Crystal record: HfZr3C2As2 (P3m1)

HfZr3C2As2 was modelled from HfTa3C2As2 (P3m1) by replacing Ta by Zr.

The geometry is from r2SCAN (our DFT code, 500 eV cutoff) under symmetry constraints. Values from PBEsol (our DFT code) follow a separate relaxation.

Computing times, on virtual CPUs of a shared AMD EPYC server
Method | k-points | One run
r2SCAN (our DFT code) | 12×12×3 | 69 s on 1 CPU
PBEsol (our DFT code) | 12×12×3 | 33 s on 1 CPU
OFR2 (VASP) | 12×12×3 | not given
r2SCAN+rVV10 (VASP) | 12×12×3 | not given
HSE06 (our DFT code) | 10×10×3 | 75 s on 6 CPUs
HSEsol+SOC (our DFT code) | 10×10×3 | 3 min on 16 CPUs
One run is the wall time to compute the 8-atom cell from scratch, at fixed geometry with those k-points, plus any analysis of its bands, orbitals and charges, which differs between methods.

The formation energy's elemental references include diamond-cubic C. The resistivity is only the part that phonons cause in a perfect, ordered crystal, by the Boltzmann equation with harmonic phonons and no thermal expansion. In tests, half of 74 compounds measured 1.1 to 2 times r2SCAN's value, or 1.2 to 2.1 times PBEsol's, in part from their defects. A quarter measured more, carbides often several times as much, and a few about a third less than was computed. Spin-orbit coupling is left out, and can matter with Hf: in tests with Ta, W, Re, Ir and Pt, leaving it out put the resistivity 4 to 36% low. With a mean free path under about 3 nm a real metal's resistivity begins to saturate. That is left out, and may be why PBEsol puts titanium's and vanadium's about 25% high. Vanadium's is 60% high in r2SCAN, which makes its coupling too strong. The mean over directions is the inverse of the mean conductivity, and is near a polycrystal's value.

The crystal is trigonal (P3m1). Its primitive cell in fractional coordinates:
a, b, c = 3.481, 3.481, 12.456 Å; α, β, γ = 90°, 90°, 120°
C 0.6667 0.3333 0.4034
C 0.6667 0.3333 0.9083
As 0 0 0.6551
As 0.3333 0.6667 0.1521
Hf 0 0 0.005
Zr 0 0 0.3023
Zr 0.3333 0.6667 0.5045
Zr 0.3333 0.6667 0.8047

Formation energy (eV/atom): r2SCAN gives −1.166, PBEsol gives −1.062
Volume per atom (Å³): r2SCAN gives 16.34, PBEsol gives 15.86
Resistivity from phonons at 300 K (mean over directions), in μΩ cm: r2SCAN gives 40.6, PBEsol gives 56.2
Bulk modulus (GPa): PBEsol gives 174

It has no band gap in r2SCAN. It has none in HSE06 or HSEsol+SOC either.

At 0 K, r2SCAN finds no imaginary vibration in a supercell of 400 atoms.